Ti2Ir2SiGe (Pmn21)

Ti2Ir2SiGe was derived from TiIrSi (Pnma) by replacing 50% of the Si by Ge in an ordered pattern.

The geometry is from r2SCAN (our DFT code, 500 eV cutoff) under symmetry constraints. Values from the hybrid HSE06 (our DFT code), the machine-learned potential SevenNet-l3i5 and the hybrid HSE12 (our DFT code) follow a separate relaxation.

Computing times, on virtual CPUs of a shared Intel Xeon server
Method | k-points | One run
r2SCAN (our DFT code) | 5×8×4 | 3.7 min on 2 CPUs
r2SCAN (VASP) | 5×8×4 | not given
r2SCAN+D3(BJ) (our DFT code) | 5×8×4 | 3.9 min on 1 CPU
HSE12 (our DFT code) | 5×8×4 | 5 min on 8 CPUs
HSE06 (our DFT code) | 5×8×4 | 3.5 min on 12 CPUs
SevenNet-l3i5 | n/a | 1 s on 1 CPU
One run is the wall time to compute the 12-atom cell from scratch, at fixed geometry with those k-points, plus any analysis of its bands, orbitals and charges, which differs between methods.

HSE06 tends to make a metal's bands too wide and its moments too large, so a GGA is often nearer to measurement. HSE12 tends to make a metal's bands too wide and its moments too large, so a GGA is often nearer to measurement. HSE12 is a refit of the screened hybrid HSE06, with more exact exchange. The density of states is a broadened average over interpolated bands, and can be 20% or more from the value at the Fermi level itself.

Orthorhombic, Pmn21 (No. 31), with a = 3.895 Å, b = 6.285 Å, c = 7.280 Å
Ge 2a (0, 0.014, 0.122)
Si 2a (0, 0.519, 0.377)
Ti 2a (0, 0.771, 0.817), 2a (0, 0.279, 0.684)
Ir 2a (0, 0.896, 0.438), 2a (0, 0.413, 0.061)

Property | Method and value
Formation energy (eV/atom) | r2SCAN gives −0.923, HSE06 gives −0.998, SevenNet-l3i5 gives −0.877
Volume per atom (Å³) | r2SCAN gives 14.85, HSE06 gives 14.69, SevenNet-l3i5 gives 15.15, HSE12 gives 14.61
Density of states within 0.4 eV of E_F (states/eV per atom) | r2SCAN gives 0.63, HSE06 gives 0.50, HSE12 gives 0.45

It has no band gap in r2SCAN, and the states at the Fermi level are mainly Ti d and Ir d. It has none in HSE12 or HSE06 either.